Relaxed structures: Sr2FeNbO6

One point defect at a time was put into Sr2FeNbO6: Sr vacancy; Sr-on-Nb antisite. The perfect cell has 40 atoms. Its lattice was held, and the atoms relaxed.

Sr2FeNbO6 (P21/c), spin-polarized, not the ground state, relaxed in PBEsol:
{"group": "P2_1/c", "cell": {"a": 5.596, "b": 5.584, "c": 9.674, "beta": 125.31}, "sites": [["Fe", "2a", 0, 0, 0], ["Nb", "2d", 0.5, 0, 0.5], ["O", "4e", 0.2023, 0.226, 0.4719], ["O", "4e", 0.2459, 0.7296, 0.4716], ["O", "4e", 0.3066, 0.0064, 0.2523], ["Sr", "4e", 0.246, 0.0167, 0.7495]]}

A neutral Sr vacancy in Sr2FeNbO6 (P21/c), 40-atom cell, spin-polarized, not the ground state, relaxed in PBEsol:
39
Lattice="-5.5956 -5.5837 0.001 -5.5956 5.5837 0.001 0.0029 0 -7.8951" pbc="T T T"
O -4.203 -1.382 -7.89
Fe -5.578 0.002 -7.884
Fe -0.013 0.002 -7.885
O -4.2 1.383 -7.889
O -1.388 1.386 -7.89
O -4.243 -4.165 -7.839
O -6.944 -1.413 -7.842
O -6.941 1.422 -7.843
O -4.246 4.166 -7.845
Sr -5.594 -2.789 -5.921
O -2.793 -2.782 -5.904
Sr -8.392 0.003 -5.916
O -5.586 0.003 -5.937
Sr -2.795 0.004 -5.921
O -0.009 -0.002 -5.937
Sr -5.594 2.795 -5.921
O -2.797 2.789 -5.904
O -4.218 -4.137 -4.002
Fe -2.797 -2.775 -3.956
O -6.971 -1.442 -3.999
O -4.183 -1.403 -3.951
O -6.969 1.449 -3.997
O -4.18 1.405 -3.952
O -1.411 1.407 -3.953
Fe -2.797 2.78 -3.957
O -4.22 4.139 -3.997
O -1.413 -1.4 -3.947
Nb -11.13 0.002 -3.903
Nb -5.655 0.002 -3.904
Sr -5.597 -2.789 -1.971
O -2.801 -2.721 -1.994
O -5.522 0.003 -1.952
Sr -2.797 0.001 -1.974
O -0.07 0.006 -1.952
O -2.797 2.723 -1.995
Sr -5.595 2.793 -1.971
Nb -8.394 -2.727 -0.041
O -1.394 -1.378 0
Nb -8.394 2.731 -0.042

A neutral Sr-on-Nb antisite in Sr2FeNbO6 (P21/c), 40-atom cell, spin-polarized, not the ground state, relaxed in PBEsol:
40
Lattice="-5.5956 -5.5837 0.001 -5.5956 5.5837 0.001 0.0029 0 -7.8951" pbc="T T T"
O -4.186 1.348 -7.853
O -4.234 -1.396 -7.846
O -9.753 1.407 -7.561
O -4.205 4.132 -7.575
O -0.427 -0.017 -6.198
O -8.138 -3.002 -5.952
Sr -5.614 -2.753 -6.002
O -5.656 -0.011 -5.951
Sr -8.325 0.053 -5.959
O -8.12 2.981 -5.95
Sr -2.883 0.032 -5.929
Sr -5.593 2.84 -5.892
O -9.386 -1.383 -4.252
O -4.212 -3.779 -4.246
O -3.991 -1.144 -3.974
O -4.444 1.599 -4.008
Fe -2.796 -2.792 -3.947
O -6.745 -1.599 -3.885
Nb -5.594 0 -3.947
Sr 0.001 0 -3.948
O -7.198 1.144 -3.919
Fe -2.796 2.792 -3.947
O -1.802 1.383 -3.641
O -6.977 3.779 -3.648
Sr -5.595 -2.84 -2.001
Sr -8.305 -0.032 -1.964
O -3.068 -2.981 -1.943
Sr -2.863 -0.053 -1.934
O -5.532 0.011 -1.942
Sr -5.574 2.753 -1.891
O -3.05 3.002 -1.942
O -10.761 0.017 -1.695
O -6.983 -4.132 -0.319
O -1.436 -1.407 -0.332
Nb -2.798 -2.792 0
O -7.002 -1.348 -0.04
Fe -5.596 0 0.001
Fe 0 0 0
O -6.954 1.396 -0.047
Nb -2.798 2.792 0
